Relaxed structures: WS2

Biaxial strain was applied to a sheet of WS2 in its plane. Positive strain is tensile. Only the atoms relaxed in the strained cells.

A sheet of WS2, -0.5% biaxial strain in its plane, relaxed in PBEsol (VASP):
3
Lattice="3.1304 0 0 -1.5652 2.711 0 0 0 16.1498" pbc="T T F"
S 0 1.807 6.501
W 1.565 0.904 8.075
S 0 1.807 9.648

A sheet of WS2, +0.5% biaxial strain in its plane, relaxed in PBEsol (VASP):
3
Lattice="3.1619 0 0 -1.5809 2.7383 0 0 0 16.1498" pbc="T T F"
S 0 1.826 6.513
W 1.581 0.913 8.075
S 0 1.826 9.637
